Relaxed structures: CdZn3Se4

One point defect at a time was put into CdZn3Se4: Zn vacancy (site 1 of 3); Zn-on-Cd antisite. The perfect cell has 32 atoms. Its lattice was held, and the atoms relaxed.

A neutral Zn vacancy (site 1 of 3) in CdZn3Se4 (R3m), 32-atom cell, spin-polarized, relaxed in r2SCAN (VASP):
{"group": "R3m", "cell": {"a": 8.155, "c": 40.317}, "sites": [["Cd", "3a", 0, 0, 0.4987], ["Cd", "9b", 0.0004, 0.5002, 0.498], ["Se", "3a", 0, 0, 0.1926], ["Se", "3a", 0, 0, 0.4333], ["Se", "3a", 0, 0, 0.6855], ["Se", "3a", 0, 0, 0.9417], ["Se", "9b", 0.0015, 0.5007, 0.6853], ["Se", "9b", 0.1669, 0.3337, 0.7661], ["Se", "9b", 0.167, 0.334, 0.2727], ["Se", "9b", 0.1673, 0.3346, 0.5265], ["Zn", "3a", 0, 0, 0.2539], ["Zn", "3a", 0, 0, 0.7461], ["Zn", "9b", 0.0058, 0.5029, 0.0009], ["Zn", "9b", 0.1671, 0.3341, 0.0786], ["Zn", "9b", 0.1703, 0.3406, 0.588]]}

A neutral Zn vacancy (site 1 of 3) in CdZn3Se4 (R3m), 32-atom cell, spin-polarized, relaxed in PBEsol (VASP) (doubtful):
{"group": "R3m", "cell": {"a": 8.111, "c": 40.07}, "sites": [["Cd", "3a", 0, 0, 0.4988], ["Cd", "9b", 0.0006, 0.5003, 0.4979], ["Se", "3a", 0, 0, 0.1925], ["Se", "3a", 0, 0, 0.4334], ["Se", "3a", 0, 0, 0.6852], ["Se", "3a", 0, 0, 0.944], ["Se", "9b", 0.0077, 0.5038, 0.685], ["Se", "9b", 0.1669, 0.3338, 0.766], ["Se", "9b", 0.1672, 0.3344, 0.2726], ["Se", "9b", 0.1674, 0.3348, 0.5265], ["Zn", "3a", 0, 0, 0.254], ["Zn", "3a", 0, 0, 0.7459], ["Zn", "9b", 0.0087, 0.5043, 0.001], ["Zn", "9b", 0.1675, 0.335, 0.0783], ["Zn", "9b", 0.1726, 0.3452, 0.5881]]}

A neutral Zn-on-Cd antisite in CdZn3Se4 (R3m), 32-atom cell, relaxed in r2SCAN (VASP):
{"group": "R3m", "cell": {"a": 8.155, "c": 40.317}, "sites": [["Cd", "9b", 0.0014, 0.5007, 0.9987], ["Se", "3a", 0, 0, 0.1859], ["Se", "3a", 0, 0, 0.4381], ["Se", "3a", 0, 0, 0.6925], ["Se", "3a", 0, 0, 0.9379], ["Se", "9b", 0.0006, 0.5003, 0.9331], ["Se", "9b", 0.0155, 0.5077, 0.6909], ["Se", "9b", 0.1668, 0.3336, 0.7723], ["Se", "9b", 0.1672, 0.3345, 0.52], ["Zn", "3a", 0, 0, 0.0005], ["Zn", "3a", 0, 0, 0.2467], ["Zn", "3a", 0, 0, 0.4999], ["Zn", "3a", 0, 0, 0.7531], ["Zn", "9b", 0.0005, 0.5002, 0.4999], ["Zn", "9b", 0.0019, 0.5009, 0.7521], ["Zn", "9b", 0.1689, 0.3377, 0.5814]]}

A neutral Zn-on-Cd antisite in CdZn3Se4 (R3m), 32-atom cell, relaxed in PBEsol (VASP):
{"group": "R3m", "cell": {"a": 8.111, "c": 40.07}, "sites": [["Cd", "9b", 0.0014, 0.5007, 0.9988], ["Se", "3a", 0, 0, 0.1861], ["Se", "3a", 0, 0, 0.4381], ["Se", "3a", 0, 0, 0.6925], ["Se", "3a", 0, 0, 0.9377], ["Se", "9b", 0.0003, 0.5002, 0.9333], ["Se", "9b", 0.0156, 0.5078, 0.6907], ["Se", "9b", 0.1669, 0.3337, 0.7722], ["Se", "9b", 0.1671, 0.3343, 0.52], ["Zn", "3a", 0, 0, 0.0001], ["Zn", "3a", 0, 0, 0.2471], ["Zn", "3a", 0, 0, 0.4999], ["Zn", "3a", 0, 0, 0.7531], ["Zn", "9b", 0.0002, 0.5001, 0.5], ["Zn", "9b", 0.0019, 0.5009, 0.752], ["Zn", "9b", 0.1687, 0.3373, 0.5814]]}
